Relaxed structures: GaAl4As4Sb

One point defect at a time was put into GaAl4As4Sb: Al vacancy (site 2 of 4); As vacancy (site 4 of 4). The perfect cell has 30 atoms. Its lattice was held, and the atoms relaxed.

GaAl4As4Sb (Cm), relaxed in PBE (VASP):
{"group": "Cm", "cell": {"a": 7.148, "b": 4.127, "c": 17.033, "beta": 98.04}, "sites": [["Al", "2a", 0.0982, 0.5, 0.7951], ["Al", "2a", 0.3016, 0.5, 0.4051], ["Al", "2a", 0.4035, 0, 0.2104], ["Al", "2a", 0.4964, 0.5, 0.989], ["As", "2a", 0.0495, 0.5, 0.648], ["As", "2a", 0.1505, 0, 0.4518], ["As", "2a", 0.2525, 0.5, 0.2576], ["As", "2a", 0.4471, 0.5, 0.8419], ["Ga", "2a", 0.2, 0, 0.5997], ["Sb", "2a", 0.3506, 0, 0.0515]]}

A neutral Al vacancy (site 2 of 4) in GaAl4As4Sb (Cm), 30-atom cell, spin-polarized, relaxed in PBE (VASP):
29
Lattice="0 7.1479 0 6.1903 3.574 0 -2.0634 -1.1913 -16.8657" pbc="T T T"
Al -0.134 2.463 -16.703
Al 2.203 6.037 -16.706
Al 4.13 9.374 -16.703
As -0.008 2.392 -14.209
As 2.077 5.965 -14.211
As 4.131 9.519 -14.209
Al 2.065 1.193 -13.406
Al 0.004 4.767 -13.402
Al 4.129 4.766 -13.406
As 2.059 1.195 -10.913
As 0.004 4.768 -10.903
As 4.128 4.76 -10.913
Ga 0 0.004 -10.073
Ga 2.067 3.572 -10.073
Ga 4.122 7.145 -10.084
As -0.005 -0.003 -7.576
As 2.058 3.571 -7.576
As 4.122 7.145 -7.582
Al -0.006 2.385 -6.747
Al 2.052 5.95 -6.747
Al 4.126 9.524 -6.747
As -0.006 2.49 -4.271
As 1.979 5.908 -4.269
As 4.216 9.471 -4.271
Al 2.059 1.195 -3.63
Al 4.128 4.759 -3.63
Sb 0.008 4.77 -1.358
Sb 2.065 1.194 -0.885
Sb 4.13 4.765 -0.885

A neutral As vacancy (site 4 of 4) in GaAl4As4Sb (Cm), 30-atom cell, relaxed in PBE (VASP):
29
Lattice="0 7.1479 0 6.1903 3.574 0 -2.0634 -1.1913 -16.8657" pbc="T T T"
Al 0.001 2.386 -16.744
Al 4.13 9.53 -16.744
Al 2.069 5.96 -15.569
As -0.011 2.383 -14.282
As 4.122 9.521 -14.282
Al 0.092 4.818 -13.622
Al 4.011 4.815 -13.642
Al 2.048 8.215 -13.642
As 0.027 4.781 -11.089
As 4.092 4.785 -11.101
As 2.063 8.299 -11.101
Ga -0.005 0.003 -10.233
Ga 2.063 3.568 -10.233
Ga 4.124 7.146 -10.214
As -0.007 0.007 -7.687
As 2.066 3.564 -7.687
As 4.135 7.152 -7.656
Al 2.055 5.952 -6.856
Al 0.012 2.377 -6.836
Al 4.128 2.396 -6.836
As 0.035 2.365 -4.298
As 4.129 2.422 -4.298
As 2.04 5.943 -4.313
Al -0.044 4.74 -3.465
Al 4.129 4.829 -3.455
Al 2.12 8.31 -3.455
Sb 4.136 5.041 -0.693
Sb 2.306 8.209 -0.693
Sb 5.963 8.208 -0.709
